Relaxed structures: Mg2ZnO3

In Mg2ZnO3, every Mg atom was replaced by Ca or Cd. Each began in the structure of Mg2ZnO3, and the atoms and the lattice relaxed within its symmetry.

Mg2ZnO3 (P-6m2), relaxed in optB86b-vdW (VASP):
{"group": "P-6m2", "cell": {"a": 3.49, "c": 12.834}, "sites": [["Mg", "1d", "1/3", "2/3", 0.5], ["Mg", "1e", "2/3", "1/3", 0], ["Mg", "2h", "1/3", "2/3", 0.166], ["O", "1c", "1/3", "2/3", 0], ["O", "1f", "2/3", "1/3", 0.5], ["O", "2h", "1/3", "2/3", 0.3323], ["O", "2i", "2/3", "1/3", 0.1634], ["Zn", "2i", "2/3", "1/3", 0.3318]]}

Ca2ZnO3 (P-6m2), unstable to distortion according to a learned potential, relaxed in PBEsol (GPAW):
{"group": "P-6m2", "cell": {"a": 3.845, "c": 13.704}, "sites": [["Ca", "1d", "1/3", "2/3", 0.5], ["Ca", "1e", "2/3", "1/3", 0], ["Ca", "2h", "1/3", "2/3", 0.1767], ["O", "1c", "1/3", "2/3", 0], ["O", "1f", "2/3", "1/3", 0.5], ["O", "2h", "1/3", "2/3", 0.3375], ["O", "2i", "2/3", "1/3", 0.1786], ["Zn", "2i", "2/3", "1/3", 0.3374]]}

Ca2ZnO3 (P-6m2), unstable to distortion according to a learned potential, relaxed in optB86b-vdW (VASP):
{"group": "P-6m2", "cell": {"a": 3.862, "c": 13.826}, "sites": [["Ca", "1d", "1/3", "2/3", 0.5], ["Ca", "1e", "2/3", "1/3", 0], ["Ca", "2h", "1/3", "2/3", 0.1761], ["O", "1c", "1/3", "2/3", 0], ["O", "1f", "2/3", "1/3", 0.5], ["O", "2h", "1/3", "2/3", 0.3372], ["O", "2i", "2/3", "1/3", 0.1774], ["Zn", "2i", "2/3", "1/3", 0.337]]}

Cd2ZnO3 (P-6m2), unstable to distortion according to a learned potential, relaxed in PBEsol (GPAW):
{"group": "P-6m2", "cell": {"a": 3.745, "c": 13.825}, "sites": [["Cd", "1d", "1/3", "2/3", 0.5], ["Cd", "1e", "2/3", "1/3", 0], ["Cd", "2h", "1/3", "2/3", 0.1736], ["O", "1c", "1/3", "2/3", 0], ["O", "1f", "2/3", "1/3", 0.5], ["O", "2h", "1/3", "2/3", 0.3373], ["O", "2i", "2/3", "1/3", 0.1812], ["Zn", "2i", "2/3", "1/3", 0.3384]]}

Cd2ZnO3 (P-6m2), unstable to distortion according to a learned potential, relaxed in optB86b-vdW (VASP):
{"group": "P-6m2", "cell": {"a": 3.781, "c": 14.012}, "sites": [["Cd", "1d", "1/3", "2/3", 0.5], ["Cd", "1e", "2/3", "1/3", 0], ["Cd", "2h", "1/3", "2/3", 0.1736], ["O", "1c", "1/3", "2/3", 0], ["O", "1f", "2/3", "1/3", 0.5], ["O", "2h", "1/3", "2/3", 0.3372], ["O", "2i", "2/3", "1/3", 0.1812], ["Zn", "2i", "2/3", "1/3", 0.3384]]}
